Magnetic moments of Ni7Cu6Ge2 (Fd-3m)

The starting structure is that of Ni7Zn6Ge2 (Fd-3m), with Zn replaced by Cu.

VASP relaxed the atoms and the lattice in PBE, with PBE PAW potentials (Ni_pv, Cu, Ge_d), a 520 eV cutoff, Gaussian smearing of 0.1 eV and 4×4×4 k-points along the computed cell's own vectors. The spins are collinear and spin–orbit coupling is left out, so no moment has an orbital part. An atom's moment is the part within a sphere round it, so the atoms' moments needn't add up to the cell's.

Computing times, on virtual CPUs of a shared server
Method | k-points | Work | Runs | Total CPU time
PBE (VASP) | 4×4×4 | 1 cell of 30 atoms, relaxed | 4 | 5.4 h
A total includes any relaxation, mostly from another method's geometry, and further runs for band edges, spin states, other properties or references, whose cells and meshes can differ.

The PBE formation energy is against the pure elements, each relaxed by the same method, and has no fitted corrections. In a test on known compounds, such values lay typically 0.05 eV per atom from measured enthalpies, and over 0.18 in one case of ten. It doesn't show whether the crystal is stable against other compounds.

The crystal is cubic (Fd-3m). Its 30-atom cell in fractional coordinates:
a, b, c = 7.997, 7.997, 7.997 Å; α, β, γ = 60°, 60°, 60°
Ni 0.7519 0.2481 0.7519
Ni 0.0019 0.4981 0.4981
Ni 0.4981 0.0019 0.0019
Ni 0.0019 0.4981 0.0019
Ni 0.4981 0.4981 0.0019
Ni 0.0019 0.0019 0.4981
Ni 0.7519 0.7519 0.2481
Ni 0.2481 0.7519 0.7519
Ni 0.7519 0.2481 0.2481
Ni 0.2481 0.2481 0.7519
Ni 0.4981 0.0019 0.4981
Ni 0.2481 0.7519 0.2481
Ni 0.5 0.5 0.5
Ni 0.75 0.75 0.75
Cu 0.3753 0.3753 0.3753
Cu 0.3758 0.8747 0.8747
Cu 0.8747 0.3758 0.8747
Cu 0.8747 0.8747 0.3758
Cu 0.3753 0.8742 0.3753
Cu 0.3753 0.3753 0.8742
Cu 0.8742 0.3753 0.3753
Cu 0.8747 0.8747 0.8747
Cu 0.625 0.625 0.625
Cu 0.125 0.625 0.625
Cu 0.625 0.125 0.625
Cu 0.625 0.625 0.125
Ge 0.125 0.125 0.125
Ge 0.625 0.125 0.125
Ge 0.125 0.625 0.125
Ge 0.125 0.125 0.625

Spin moments in μB, in the same order of atoms:
PBE: 0.00 0.00 0.00 0.00 0.00 0.00 0.00 0.00 0.00 0.00 0.00 0.00 0.00 0.00 0.00 0.00 0.00 0.00 0.00 0.00 0.00 0.00 0.00 0.00 0.00 0.00 0.00 0.00 0.00 0.00

Property | Method and value
Net spin moment of the 30-atom cell | PBE gives 0.00 μB
Formation energy | PBE gives −0.039 eV/atom
Volume | PBE gives 12.05 Å³ per atom

In PBE the state given has no atom with a moment of 0.1 μB or more, and no gap or one of under 0.1 eV. Its spins started with sizes of 1.5 μB on Ni. The crystal was first relaxed from a start with parallel spins, and two other patterns of signs were then tried at that geometry. Both ended with much the same moments as the first. An order that wasn't tried may lie lower. The relaxation kept the symmetry of the atoms and their starting spins. Any distortions of under 0.02 Å were then averaged out.